Relaxed structures: InP

In InP, a fraction x of the P atoms was replaced by Sb. Every composition used one cell of 8 atoms with 4 of these sites, and the atoms and the lattice relaxed.

InP (F-43m), relaxed in LDA (Quantum ESPRESSO):
{"group": "F-43m", "cell": {"a": 5.813}, "sites": [["In", "4a", 0, 0, 0], ["P", "4c", 0.25, 0.25, 0.25]]}

In4SbP3 (P-43m), relaxed in SCAN (VASP):
{"group": "P-43m", "cell": {"a": 6.047}, "sites": [["In", "4e", 0.2394, 0.2394, 0.2394], ["P", "3d", 0, 0, 0.5], ["Sb", "1b", 0.5, 0.5, 0.5]]}

In2SbP (P-4m2), relaxed in SCAN (VASP):
{"group": "P-4m2", "cell": {"a": 4.382, "c": 6.232}, "sites": [["In", "2g", 0, 0.5, 0.2746], ["P", "1c", 0.5, 0.5, 0.5], ["Sb", "1a", 0, 0, 0]]}

In4Sb3P (P-43m), relaxed in SCAN (VASP):
{"group": "P-43m", "cell": {"a": 6.366}, "sites": [["In", "4e", 0.2373, 0.2373, 0.7627], ["P", "1a", 0, 0, 0], ["Sb", "3c", 0, 0.5, 0.5]]}
